Relaxed structures: InGa3AlAs5

The amount of Si in InGa3AlAs5 was varied, by putting it in place of one As atom (site 5 of 5) in cells of 20 and 10 atoms. In each cell the atoms and the lattice relaxed.

InGa3AlAs5 (Imm2), relaxed in r2SCAN (VASP):
{"group": "Imm2", "cell": {"a": 4.066, "b": 4.069, "c": 28.83}, "sites": [["Al", "2b", 0, 0.5, 0.7956], ["As", "2a", 0, 0, 0.053], ["As", "2a", 0, 0, 0.2473], ["As", "2a", 0, 0, 0.4563], ["As", "2a", 0, 0, 0.65], ["As", "2a", 0, 0, 0.8433], ["Ga", "2b", 0, 0.5, 0.0044], ["Ga", "2b", 0, 0.5, 0.1986], ["Ga", "2b", 0, 0.5, 0.6016], ["In", "2b", 0, 0.5, 0.3999]]}

InGa3AlAs5 (Imm2), relaxed in PBEsol+D3(BJ) (SIESTA):
{"group": "Imm2", "cell": {"a": 4.05, "b": 4.054, "c": 28.707}, "sites": [["Al", "2b", 0, 0.5, 0.7957], ["As", "2a", 0, 0, 0.053], ["As", "2a", 0, 0, 0.2472], ["As", "2a", 0, 0, 0.4562], ["As", "2a", 0, 0, 0.65], ["As", "2a", 0, 0, 0.8435], ["Ga", "2b", 0, 0.5, 0.0044], ["Ga", "2b", 0, 0.5, 0.1986], ["Ga", "2b", 0, 0.5, 0.6015], ["In", "2b", 0, 0.5, 0.4]]}

Si substituting for As (site 5 of 5) in InGa3AlAs5 (Imm2), 10% Si, relaxed in PBE (VASP):
20
Lattice="-4.1039 4.093 0 -4.1078 -4.0969 0 2.0539 2.0484 14.6854" pbc="T T T"
Ga -4.107 0.045 0.175
Ga -4.103 4.046 0.175
As -4.107 -2.049 1.569
Si -4.105 2.046 1.567
Ga -6.106 2.045 2.946
Ga -2.103 2.046 2.946
As -6.159 -0.003 4.394
As -2.053 -0.001 4.395
Ga -4.106 -0.001 5.82
Ga -4.103 4.092 5.82
As -4.107 -2.049 7.258
As -4.105 2.046 7.26
Al -6.157 2.044 8.675
Al -2.052 2.047 8.675
As -2.053 -0.001 10.08
As -2.051 4.094 10.077
In -4.106 -0.002 11.746
In 0 0.001 11.746
As -4.105 2.046 13.422
As 0.001 2.047 13.423

Si substituting for As (site 5 of 5) in InGa3AlAs5 (Imm2), 10% Si, relaxed in r2SCAN (VASP):
20
Lattice="-4.0518 4.0398 0 -4.0542 -4.0422 0 2.0271 2.0211 14.5071" pbc="T T T"
Ga -4.059 0.039 0.176
Ga -4.046 3.999 0.176
Si -4.052 2.019 1.549
As -4.054 -2.022 1.555
Ga -6.03 2.019 2.911
Ga -2.075 2.02 2.911
As -6.079 -0.002 4.337
As -2.026 -0.001 4.339
Ga -4.054 0.001 5.739
Ga -4.051 4.037 5.739
As -4.054 -2.022 7.159
As -4.052 2.019 7.164
Al -2.027 -2.021 8.567
Al -2.026 2.019 8.567
As -2.026 -0.001 9.964
As -2.025 4.04 9.957
In -4.055 -0.004 11.61
In 0.002 0.003 11.61
As -4.052 2.019 13.264
As 0.001 2.02 13.271

Si substituting for As (site 5 of 5) in InGa3AlAs5 (Imm2), 10% Si, relaxed in PBEsol+D3(BJ) (SIESTA):
20
Lattice="-4.0345 4.0235 0 -4.038 -4.0271 0 2.019 2.0135 14.4491" pbc="T T T"
Ga -4.036 0.042 0.172
Ga -4.034 3.98 0.172
As -4.037 -2.014 1.544
Si -4.035 2.011 1.542
Ga -6.007 2.01 2.898
Ga -2.064 2.012 2.898
As -6.054 -0.003 4.319
As -2.018 -0.001 4.32
Ga -4.037 -0.001 5.72
Ga -4.034 4.022 5.72
As -4.037 -2.014 7.131
As -4.035 2.011 7.136
Al -2.019 -2.013 8.535
Al -2.017 2.012 8.535
As -2.018 -0.001 9.928
As -2.016 4.024 9.923
In -4.038 -0.002 11.563
In -4.033 4.023 11.563
As -4.035 2.011 13.211
As 0.001 2.013 13.211

Si substituting for As (site 5 of 5) in InGa3AlAs5 (Imm2), 20% Si, relaxed in PBE (VASP):
10
Lattice="4.0842 0 0 0 4.082 0 -2.0421 2.041 14.7413" pbc="T T T"
Ga 0 4.082 0.175
Si 0 2.041 1.564
Ga 2.042 2.041 2.961
As 2.042 4.082 4.411
Ga 0 4.082 5.849
As 0 2.041 7.288
Al 2.042 2.041 8.711
As 2.042 4.082 10.114
In 0 4.082 11.789
As 0 2.041 13.473

Si substituting for As (site 5 of 5) in InGa3AlAs5 (Imm2), 20% Si, relaxed in r2SCAN (VASP):
10
Lattice="4.0319 0 0 0 4.0308 0 -2.0159 2.0154 14.5784" pbc="T T T"
Ga 0 4.031 0.167
Si 0 2.015 1.549
Ga 2.016 2.015 2.938
As 2.016 4.031 4.366
Ga 0 4.031 5.781
As 0 2.015 7.199
Al 2.016 2.015 8.613
As 2.016 4.031 10.004
In 0 4.031 11.661
As 0 2.015 13.324

Si substituting for As (site 5 of 5) in InGa3AlAs5 (Imm2), 20% Si, relaxed in PBEsol+D3(BJ) (SIESTA):
10
Lattice="4.0133 0 0 0 4.0123 0 -2.0066 2.0061 14.5192" pbc="T T T"
Ga 0 4.012 0.171
Si 0 2.006 1.542
Ga 2.007 2.006 2.917
As 2.007 4.012 4.341
Ga 0 4.012 5.756
As 0 2.006 7.169
Al 2.007 2.006 8.58
As 2.007 4.012 9.971
In 0 4.012 11.617
As 0 2.006 13.273
